CaIn2BaCl6 (R3)

CaIn2BaCl6 was derived from CaIn2PbCl6 (R3) by replacing Pb by Ba.

How was it computed?
VASP relaxed the cell in HSE06, with PBE PAW potentials (Cl, Ca_sv, In_d, Ba_sv_GW), a 520 eV cutoff, Gaussian smearing of 0.02 eV, 25% exact exchange screened at 0.2 1/Å, and energies, forces and stresses corrected to twice the k-points along each axis by r2SCAN's change. A copy was also relaxed with r2SCAN (VASP).

Computing times, on virtual CPUs of a shared Intel Xeon server
Method | k-points | One run
HSE06 (VASP) | 2×2×2 | not given
r2SCAN (VASP) | 4×4×4 | not given
MS2 (GPAW) | 4×4×4 | 9.7 min on 4 CPUs
mTASK (VASP) | 4×4×4 | not given
r2SCAN0 (VASP) | 2×2×2 | not given
One run is the wall time to compute the 10-atom cell from scratch, at fixed geometry with those k-points, plus any analysis of its bands, orbitals and charges, which differs between methods. Semilocal runs correct the energies, forces and stresses of HSE06 (VASP) for a coarse k-mesh, and a single run's time leaves them out.

The HSE06 k-mesh is coarse, which can put its gap about 0.05 eV off.

Where are the atoms?
The crystal is trigonal (R3). Its primitive cell in JSON:
{"lattice_angstrom": [[3.9123, 2.2587, 6.5645], [-3.9123, 2.2587, 6.5645], [0.0, -4.5175, 6.5645]], "species": ["Cl", "Cl", "Cl", "Cl", "Cl", "Cl", "Ca", "In", "In", "Ba"], "fractional": [[0.3279, 0.1467, 0.7302], [0.1467, 0.7302, 0.3279], [0.7302, 0.3279, 0.1467], [0.6621, 0.8654, 0.1963], [0.8654, 0.1963, 0.6621], [0.1963, 0.6621, 0.8654], [0.0002, 0.0002, 0.0002], [0.7917, 0.7917, 0.7917], [0.2905, 0.2905, 0.2905], [0.5036, 0.5036, 0.5036]]}

What does the calculation predict?
Property | HSE06 | r2SCAN
Band gap (eV) | 4.57 | 3.98
Formation energy (eV/atom) | −1.895 | −2.021
Volume per atom (Å³) | 34.81 | 33.69

In HSE06 the gap is indirect; the valence edge is mainly In s and Cl p. mTASK in the program VASP disagrees on the band gap, giving 5.93 eV.

What is known of its stability?
At 0 K, the machine-learned potential PET-OMAD-S finds no imaginary vibration in a supercell of 80 atoms.